Computed properties of Fe2CoGaO6 (R3)

This crystal was modelled from Cr2CoGaO6 (R3) by replacing Cr by Fe.

PBEsol: plane-wave DFT (Quantum ESPRESSO), gave the structure
G0W0@r2SCAN: many-body GW (VASP), at the PBEsol geometry
MACE-MPA-0: machine-learned potential, relaxed for itself
r2SCAN: meta-GGA DFT (VASP), relaxed for itself

Computing times, on virtual CPUs of a shared Intel Xeon server
Method | k-points | One run
PBEsol (Quantum ESPRESSO) | 6×6×6 | 6 min on 8 CPUs
r2SCAN (VASP) | 6×6×6 | not given
B3PW91 (VASP) | 3×3×3 | not given
HSE06 (VASP) | 3×3×3 | not given
G0W0@r2SCAN (VASP) | 4×4×4 | not given
MACE-MPA-0 | n/a | under 1 s on 1 CPU
One run is the wall time to compute the 10-atom cell from scratch, at fixed geometry with those k-points, plus any analysis of its bands, orbitals and charges, which differs between methods.

The G0W0@r2SCAN gap is rough, as its basis and k-mesh aren't fully converged. The spins were started parallel, and another order may lie lower.

Trigonal, R3 (No. 146, hexagonal axes), with a = 4.968 Å, c = 13.354 Å
O 9b (0.0111, 0.3043, 0.0897), 9b (0.0090, 0.6419, 0.2588)
Fe 3a (0, 0, 0.2098), 3a (0, 0, 0.7023)
Co 3a (0, 0, 0.9994)
Ga 3a (0, 0, 0.4898)

Ga has 6 O at 1.93 to 2.07 Å; Fe has 6 O at 1.92 to 2.19 Å; Co has 6 O at 1.90 to 1.91 Å.

Band gap (eV): PBEsol gives 0.21, G0W0@r2SCAN gives 2.34, r2SCAN gives 1.12
Formation energy (eV/atom): PBEsol gives −1.300
Spin moment per atom (μB): PBEsol gives 1.00, r2SCAN gives 1.00
Volume per atom (Å³): PBEsol gives 9.51, MACE-MPA-0 gives 10.21, r2SCAN gives 9.64
Bulk modulus (GPa): MACE-MPA-0 gives 139

The PBEsol gap is so narrow that the bands may be crossed or inverted. The hybrid HSE06 in the program VASP disagrees on the band gap, giving 3.19 eV. PBEsol+DMFT in the program w2dynamics has no result, as its Monte Carlo chains stayed in different states.

At 0 K, MACE-MPA-0 finds no imaginary vibration in a supercell of 80 atoms.